Relaxed structures: Ta3NbTi2C6

In Ta3NbTi2C6, every Ti atom was replaced by V, Mo or Hf. Each began in the structure of Ta3NbTi2C6, and the atoms and the lattice relaxed within its symmetry.

Ta3NbTi2C6 (P3m1), relaxed in LDA (VASP):
{"group": "P3m1", "cell": {"a": 3.102, "c": 15.148}, "sites": [["C", "1a", 0, 0, 0.2559], ["C", "1a", 0, 0, 0.7458], ["C", "1b", "1/3", "2/3", 0.4166], ["C", "1b", "1/3", "2/3", 0.9146], ["C", "1c", "2/3", "1/3", 0.0831], ["C", "1c", "2/3", "1/3", 0.584], ["Nb", "1b", "1/3", "2/3", 0.1701], ["Ta", "1a", 0, 0, 0.5006], ["Ta", "1a", 0, 0, 0.9999], ["Ta", "1c", "2/3", "1/3", 0.829], ["Ti", "1b", "1/3", "2/3", 0.6654], ["Ti", "1c", "2/3", "1/3", 0.3348]]}

Ta3NbTi2C6 (P3m1), relaxed in OFR2 (VASP):
{"group": "P3m1", "cell": {"a": 3.127, "c": 15.291}, "sites": [["C", "1a", 0, 0, 0.2545], ["C", "1a", 0, 0, 0.7465], ["C", "1b", "1/3", "2/3", 0.4163], ["C", "1b", "1/3", "2/3", 0.9151], ["C", "1c", "2/3", "1/3", 0.0838], ["C", "1c", "2/3", "1/3", 0.5839], ["Nb", "1b", "1/3", "2/3", 0.1697], ["Ta", "1a", 0, 0, 0.0004], ["Ta", "1a", 0, 0, 0.5003], ["Ta", "1c", "2/3", "1/3", 0.8297], ["Ti", "1b", "1/3", "2/3", 0.6654], ["Ti", "1c", "2/3", "1/3", 0.3344]]}

Ta3NbTi2C6 (P3m1), relaxed in TPSS (VASP):
{"group": "P3m1", "cell": {"a": 3.138, "c": 15.345}, "sites": [["C", "1a", 0, 0, 0.2557], ["C", "1a", 0, 0, 0.7463], ["C", "1b", "1/3", "2/3", 0.4168], ["C", "1b", "1/3", "2/3", 0.9147], ["C", "1c", "2/3", "1/3", 0.0826], ["C", "1c", "2/3", "1/3", 0.584], ["Nb", "1b", "1/3", "2/3", 0.1696], ["Ta", "1a", 0, 0, 0.5007], ["Ta", "1a", 0, 0, 0.9998], ["Ta", "1c", "2/3", "1/3", 0.8294], ["Ti", "1b", "1/3", "2/3", 0.6656], ["Ti", "1c", "2/3", "1/3", 0.3347]]}

Ta3NbTi2C6 (P3m1), relaxed in HISS (our DFT code):
{"group": "P3m1", "cell": {"a": 3.108, "c": 15.186}, "sites": [["C", "1a", 0, 0, 0.2546], ["C", "1a", 0, 0, 0.7464], ["C", "1b", "1/3", "2/3", 0.4163], ["C", "1b", "1/3", "2/3", 0.9151], ["C", "1c", "2/3", "1/3", 0.0838], ["C", "1c", "2/3", "1/3", 0.5839], ["Nb", "1b", "1/3", "2/3", 0.1694], ["Ta", "1a", 0, 0, 0.0007], ["Ta", "1a", 0, 0, 0.5003], ["Ta", "1c", "2/3", "1/3", 0.8299], ["Ti", "1b", "1/3", "2/3", 0.6656], ["Ti", "1c", "2/3", "1/3", 0.334]]}

Ta3NbV2C6 (P3m1), relaxed in LDA (VASP):
{"group": "P3m1", "cell": {"a": 3.074, "c": 14.912}, "sites": [["C", "1a", 0, 0, 0.2623], ["C", "1a", 0, 0, 0.7395], ["C", "1b", "1/3", "2/3", 0.4149], ["C", "1b", "1/3", "2/3", 0.9121], ["C", "1c", "2/3", "1/3", 0.0856], ["C", "1c", "2/3", "1/3", 0.5859], ["Nb", "1b", "1/3", "2/3", 0.1748], ["Ta", "1a", 0, 0, 0.5006], ["Ta", "1a", 0, 0, 0.9996], ["Ta", "1c", "2/3", "1/3", 0.8247], ["V", "1b", "1/3", "2/3", 0.6637], ["V", "1c", "2/3", "1/3", 0.3364]]}

Ta3NbV2C6 (P3m1), relaxed in TPSS (VASP):
{"group": "P3m1", "cell": {"a": 3.11, "c": 15.094}, "sites": [["C", "1a", 0, 0, 0.2621], ["C", "1a", 0, 0, 0.7401], ["C", "1b", "1/3", "2/3", 0.4152], ["C", "1b", "1/3", "2/3", 0.9122], ["C", "1c", "2/3", "1/3", 0.0851], ["C", "1c", "2/3", "1/3", 0.5857], ["Nb", "1b", "1/3", "2/3", 0.1745], ["Ta", "1a", 0, 0, 0.5008], ["Ta", "1a", 0, 0, 0.9994], ["Ta", "1c", "2/3", "1/3", 0.8249], ["V", "1b", "1/3", "2/3", 0.6639], ["V", "1c", "2/3", "1/3", 0.3363]]}

Ta3NbV2C6 (P3m1), relaxed in HSE06 (our DFT code):
{"group": "P3m1", "cell": {"a": 3.083, "c": 14.983}, "sites": [["C", "1a", 0, 0, 0.2609], ["C", "1a", 0, 0, 0.74], ["C", "1b", "1/3", "2/3", 0.4146], ["C", "1b", "1/3", "2/3", 0.9124], ["C", "1c", "2/3", "1/3", 0.0867], ["C", "1c", "2/3", "1/3", 0.5855], ["Nb", "1b", "1/3", "2/3", 0.1748], ["Ta", "1a", 0, 0, 0.0002], ["Ta", "1a", 0, 0, 0.5002], ["Ta", "1c", "2/3", "1/3", 0.8249], ["V", "1b", "1/3", "2/3", 0.6636], ["V", "1c", "2/3", "1/3", 0.336]]}

Ta3NbV2C6 (P3m1), relaxed in HISS (our DFT code):
{"group": "P3m1", "cell": {"a": 3.072, "c": 14.921}, "sites": [["C", "1a", 0, 0, 0.2612], ["C", "1a", 0, 0, 0.7398], ["C", "1b", "1/3", "2/3", 0.4147], ["C", "1b", "1/3", "2/3", 0.9123], ["C", "1c", "2/3", "1/3", 0.0867], ["C", "1c", "2/3", "1/3", 0.5854], ["Nb", "1b", "1/3", "2/3", 0.1752], ["Ta", "1a", 0, 0, 0.0002], ["Ta", "1a", 0, 0, 0.5003], ["Ta", "1c", "2/3", "1/3", 0.8245], ["V", "1b", "1/3", "2/3", 0.6636], ["V", "1c", "2/3", "1/3", 0.336]]}

Ta3NbMo2C6 (P3m1), unstable to distortion according to a learned potential, relaxed in PBEsol (our DFT code):
{"group": "P3m1", "cell": {"a": 3.12, "c": 15.211}, "sites": [["C", "1a", 0, 0, 0.2539], ["C", "1a", 0, 0, 0.7474], ["C", "1b", "1/3", "2/3", 0.4172], ["C", "1b", "1/3", "2/3", 0.9147], ["C", "1c", "2/3", "1/3", 0.0841], ["C", "1c", "2/3", "1/3", 0.5828], ["Mo", "1b", "1/3", "2/3", 0.6657], ["Mo", "1c", "2/3", "1/3", 0.3351], ["Nb", "1b", "1/3", "2/3", 0.1687], ["Ta", "1a", 0, 0, 0.0004], ["Ta", "1a", 0, 0, 0.4998], ["Ta", "1c", "2/3", "1/3", 0.8302]]}

Ta3NbMo2C6 (P3m1), unstable to distortion according to a learned potential, relaxed in LDA (VASP):
{"group": "P3m1", "cell": {"a": 3.11, "c": 15.173}, "sites": [["C", "1a", 0, 0, 0.2551], ["C", "1a", 0, 0, 0.7469], ["C", "1b", "1/3", "2/3", 0.4174], ["C", "1b", "1/3", "2/3", 0.9144], ["C", "1c", "2/3", "1/3", 0.0833], ["C", "1c", "2/3", "1/3", 0.5832], ["Mo", "1b", "1/3", "2/3", 0.6657], ["Mo", "1c", "2/3", "1/3", 0.3357], ["Nb", "1b", "1/3", "2/3", 0.1687], ["Ta", "1a", 0, 0, 0.5], ["Ta", "1a", 0, 0, 0.9999], ["Ta", "1c", "2/3", "1/3", 0.8297]]}

Ta3NbMo2C6 (P3m1), unstable to distortion according to a learned potential, relaxed in TPSS (VASP):
{"group": "P3m1", "cell": {"a": 3.148, "c": 15.353}, "sites": [["C", "1a", 0, 0, 0.2547], ["C", "1a", 0, 0, 0.7476], ["C", "1b", "1/3", "2/3", 0.418], ["C", "1b", "1/3", "2/3", 0.9143], ["C", "1c", "2/3", "1/3", 0.0828], ["C", "1c", "2/3", "1/3", 0.5827], ["Mo", "1b", "1/3", "2/3", 0.6661], ["Mo", "1c", "2/3", "1/3", 0.336], ["Nb", "1b", "1/3", "2/3", 0.1683], ["Ta", "1a", 0, 0, 0.5], ["Ta", "1a", 0, 0, 0], ["Ta", "1c", "2/3", "1/3", 0.8296]]}

Ta3NbMo2C6 (P3m1), unstable to distortion according to a learned potential, relaxed in HSE06 (our DFT code):
{"group": "P3m1", "cell": {"a": 3.127, "c": 15.19}, "sites": [["C", "1a", 0, 0, 0.2537], ["C", "1a", 0, 0, 0.7473], ["C", "1b", "1/3", "2/3", 0.4177], ["C", "1b", "1/3", "2/3", 0.9143], ["C", "1c", "2/3", "1/3", 0.0844], ["C", "1c", "2/3", "1/3", 0.5823], ["Mo", "1b", "1/3", "2/3", 0.6669], ["Mo", "1c", "2/3", "1/3", 0.3363], ["Nb", "1b", "1/3", "2/3", 0.1687], ["Ta", "1a", 0, 0, 0.0012], ["Ta", "1a", 0, 0, 0.4991], ["Ta", "1c", "2/3", "1/3", 0.8281]]}

Ta3NbMo2C6 (P3m1), unstable to distortion according to a learned potential, relaxed in HISS (our DFT code):
{"group": "P3m1", "cell": {"a": 3.116, "c": 15.142}, "sites": [["C", "1a", 0, 0, 0.2536], ["C", "1a", 0, 0, 0.7476], ["C", "1b", "1/3", "2/3", 0.4179], ["C", "1b", "1/3", "2/3", 0.9143], ["C", "1c", "2/3", "1/3", 0.0844], ["C", "1c", "2/3", "1/3", 0.5821], ["Mo", "1b", "1/3", "2/3", 0.6666], ["Mo", "1c", "2/3", "1/3", 0.3358], ["Nb", "1b", "1/3", "2/3", 0.1692], ["Ta", "1a", 0, 0, 0.001], ["Ta", "1a", 0, 0, 0.4994], ["Ta", "1c", "2/3", "1/3", 0.828]]}

Ta3NbHf2C6 (P3m1), relaxed in PBEsol (our DFT code):
{"group": "P3m1", "cell": {"a": 3.173, "c": 15.6}, "sites": [["C", "1a", 0, 0, 0.2451], ["C", "1a", 0, 0, 0.7558], ["C", "1b", "1/3", "2/3", 0.419], ["C", "1b", "1/3", "2/3", 0.9183], ["C", "1c", "2/3", "1/3", 0.0805], ["C", "1c", "2/3", "1/3", 0.5812], ["Hf", "1b", "1/3", "2/3", 0.6683], ["Hf", "1c", "2/3", "1/3", 0.3316], ["Nb", "1b", "1/3", "2/3", 0.1631], ["Ta", "1a", 0, 0, 0.0003], ["Ta", "1a", 0, 0, 0.5002], ["Ta", "1c", "2/3", "1/3", 0.8366]]}

Ta3NbHf2C6 (P3m1), relaxed in LDA (VASP):
{"group": "P3m1", "cell": {"a": 3.161, "c": 15.544}, "sites": [["C", "1a", 0, 0, 0.2463], ["C", "1a", 0, 0, 0.7553], ["C", "1b", "1/3", "2/3", 0.4191], ["C", "1b", "1/3", "2/3", 0.9179], ["C", "1c", "2/3", "1/3", 0.0799], ["C", "1c", "2/3", "1/3", 0.5815], ["Hf", "1b", "1/3", "2/3", 0.6682], ["Hf", "1c", "2/3", "1/3", 0.332], ["Nb", "1b", "1/3", "2/3", 0.1633], ["Ta", "1a", 0, 0, 0.5005], ["Ta", "1a", 0, 0, 0.9999], ["Ta", "1c", "2/3", "1/3", 0.8361]]}

Ta3NbHf2C6 (P3m1), relaxed in OFR2 (VASP):
{"group": "P3m1", "cell": {"a": 3.186, "c": 15.66}, "sites": [["C", "1a", 0, 0, 0.2456], ["C", "1a", 0, 0, 0.7553], ["C", "1b", "1/3", "2/3", 0.4187], ["C", "1b", "1/3", "2/3", 0.9182], ["C", "1c", "2/3", "1/3", 0.0806], ["C", "1c", "2/3", "1/3", 0.5815], ["Hf", "1b", "1/3", "2/3", 0.6681], ["Hf", "1c", "2/3", "1/3", 0.3317], ["Nb", "1b", "1/3", "2/3", 0.1632], ["Ta", "1a", 0, 0, 0.0003], ["Ta", "1a", 0, 0, 0.5002], ["Ta", "1c", "2/3", "1/3", 0.8364]]}

Ta3NbHf2C6 (P3m1), relaxed in TPSS (VASP):
{"group": "P3m1", "cell": {"a": 3.198, "c": 15.731}, "sites": [["C", "1a", 0, 0, 0.2464], ["C", "1a", 0, 0, 0.7554], ["C", "1b", "1/3", "2/3", 0.4192], ["C", "1b", "1/3", "2/3", 0.9179], ["C", "1c", "2/3", "1/3", 0.0795], ["C", "1c", "2/3", "1/3", 0.5816], ["Hf", "1b", "1/3", "2/3", 0.6682], ["Hf", "1c", "2/3", "1/3", 0.3321], ["Nb", "1b", "1/3", "2/3", 0.1632], ["Ta", "1a", 0, 0, 0.5005], ["Ta", "1a", 0, 0, 0.9998], ["Ta", "1c", "2/3", "1/3", 0.8362]]}

Ta3NbHf2C6 (P3m1), relaxed in HSE06 (our DFT code):
{"group": "P3m1", "cell": {"a": 3.184, "c": 15.645}, "sites": [["C", "1a", 0, 0, 0.2445], ["C", "1a", 0, 0, 0.7565], ["C", "1b", "1/3", "2/3", 0.4191], ["C", "1b", "1/3", "2/3", 0.9185], ["C", "1c", "2/3", "1/3", 0.0805], ["C", "1c", "2/3", "1/3", 0.581], ["Hf", "1b", "1/3", "2/3", 0.6685], ["Hf", "1c", "2/3", "1/3", 0.331], ["Nb", "1b", "1/3", "2/3", 0.1625], ["Ta", "1a", 0, 0, 0.0008], ["Ta", "1a", 0, 0, 0.5003], ["Ta", "1c", "2/3", "1/3", 0.8369]]}

Ta3NbHf2C6 (P3m1), relaxed in HISS (our DFT code):
{"group": "P3m1", "cell": {"a": 3.175, "c": 15.603}, "sites": [["C", "1a", 0, 0, 0.2443], ["C", "1a", 0, 0, 0.7565], ["C", "1b", "1/3", "2/3", 0.4192], ["C", "1b", "1/3", "2/3", 0.9185], ["C", "1c", "2/3", "1/3", 0.0805], ["C", "1c", "2/3", "1/3", 0.5809], ["Hf", "1b", "1/3", "2/3", 0.6686], ["Hf", "1c", "2/3", "1/3", 0.331], ["Nb", "1b", "1/3", "2/3", 0.1626], ["Ta", "1a", 0, 0, 0.0007], ["Ta", "1a", 0, 0, 0.5002], ["Ta", "1c", "2/3", "1/3", 0.837]]}

Ta3NbHf2C6 (P3m1), held on the lattice of Ta3NbTi2C6, relaxed in r2SCAN (our DFT code):
{"group": "P3m1", "cell": {"a": 3.131, "c": 15.31}, "sites": [["C", "1a", 0, 0, 0.2456], ["C", "1a", 0, 0, 0.7554], ["C", "1b", "1/3", "2/3", 0.4189], ["C", "1b", "1/3", "2/3", 0.9181], ["C", "1c", "2/3", "1/3", 0.0806], ["C", "1c", "2/3", "1/3", 0.5814], ["Hf", "1b", "1/3", "2/3", 0.6682], ["Hf", "1c", "2/3", "1/3", 0.3318], ["Nb", "1b", "1/3", "2/3", 0.1633], ["Ta", "1a", 0, 0, 0.0002], ["Ta", "1a", 0, 0, 0.5002], ["Ta", "1c", "2/3", "1/3", 0.8363]]}

Ta3NbHf2C6 (P3m1), held on the lattice of Ta3NbTi2C6, relaxed in PBEsol (our DFT code):
{"group": "P3m1", "cell": {"a": 3.112, "c": 15.206}, "sites": [["C", "1a", 0, 0, 0.2454], ["C", "1a", 0, 0, 0.7553], ["C", "1b", "1/3", "2/3", 0.4187], ["C", "1b", "1/3", "2/3", 0.9182], ["C", "1c", "2/3", "1/3", 0.081], ["C", "1c", "2/3", "1/3", 0.5814], ["Hf", "1b", "1/3", "2/3", 0.6681], ["Hf", "1c", "2/3", "1/3", 0.3317], ["Nb", "1b", "1/3", "2/3", 0.1634], ["Ta", "1a", 0, 0, 0.0003], ["Ta", "1a", 0, 0, 0.5002], ["Ta", "1c", "2/3", "1/3", 0.8363]]}

Ta3NbHf2C6 (P3m1), held on the lattice of Ta3NbTi2C6, relaxed in LDA (VASP):
{"group": "P3m1", "cell": {"a": 3.102, "c": 15.148}, "sites": [["C", "1a", 0, 0, 0.2465], ["C", "1a", 0, 0, 0.7549], ["C", "1b", "1/3", "2/3", 0.4189], ["C", "1b", "1/3", "2/3", 0.9178], ["C", "1c", "2/3", "1/3", 0.0803], ["C", "1c", "2/3", "1/3", 0.5816], ["Hf", "1b", "1/3", "2/3", 0.6681], ["Hf", "1c", "2/3", "1/3", 0.3321], ["Nb", "1b", "1/3", "2/3", 0.1636], ["Ta", "1a", 0, 0, 0.5004], ["Ta", "1a", 0, 0, 0], ["Ta", "1c", "2/3", "1/3", 0.8359]]}

Ta3NbHf2C6 (P3m1), held on the lattice of Ta3NbTi2C6, relaxed in TPSS (VASP):
{"group": "P3m1", "cell": {"a": 3.138, "c": 15.345}, "sites": [["C", "1a", 0, 0, 0.2466], ["C", "1a", 0, 0, 0.7549], ["C", "1b", "1/3", "2/3", 0.4189], ["C", "1b", "1/3", "2/3", 0.9178], ["C", "1c", "2/3", "1/3", 0.0799], ["C", "1c", "2/3", "1/3", 0.5817], ["Hf", "1b", "1/3", "2/3", 0.6681], ["Hf", "1c", "2/3", "1/3", 0.3321], ["Nb", "1b", "1/3", "2/3", 0.1635], ["Ta", "1a", 0, 0, 0.5005], ["Ta", "1a", 0, 0, 0.9998], ["Ta", "1c", "2/3", "1/3", 0.836]]}

Ta3NbHf2C6 (P3m1), held on the lattice of Ta3NbTi2C6, relaxed in HSE06 (our DFT code):
{"group": "P3m1", "cell": {"a": 3.118, "c": 15.228}, "sites": [["C", "1a", 0, 0, 0.2448], ["C", "1a", 0, 0, 0.7559], ["C", "1b", "1/3", "2/3", 0.4188], ["C", "1b", "1/3", "2/3", 0.9184], ["C", "1c", "2/3", "1/3", 0.081], ["C", "1c", "2/3", "1/3", 0.5811], ["Hf", "1b", "1/3", "2/3", 0.6684], ["Hf", "1c", "2/3", "1/3", 0.3312], ["Nb", "1b", "1/3", "2/3", 0.1629], ["Ta", "1a", 0, 0, 0.0007], ["Ta", "1a", 0, 0, 0.5002], ["Ta", "1c", "2/3", "1/3", 0.8366]]}

Ta3NbHf2C6 (P3m1), held on the lattice of Ta3NbTi2C6, relaxed in HISS (our DFT code):
{"group": "P3m1", "cell": {"a": 3.108, "c": 15.187}, "sites": [["C", "1a", 0, 0, 0.2447], ["C", "1a", 0, 0, 0.7559], ["C", "1b", "1/3", "2/3", 0.4189], ["C", "1b", "1/3", "2/3", 0.9184], ["C", "1c", "2/3", "1/3", 0.081], ["C", "1c", "2/3", "1/3", 0.5811], ["Hf", "1b", "1/3", "2/3", 0.6685], ["Hf", "1c", "2/3", "1/3", 0.3312], ["Nb", "1b", "1/3", "2/3", 0.1629], ["Ta", "1a", 0, 0, 0.0006], ["Ta", "1a", 0, 0, 0.5001], ["Ta", "1c", "2/3", "1/3", 0.8368]]}
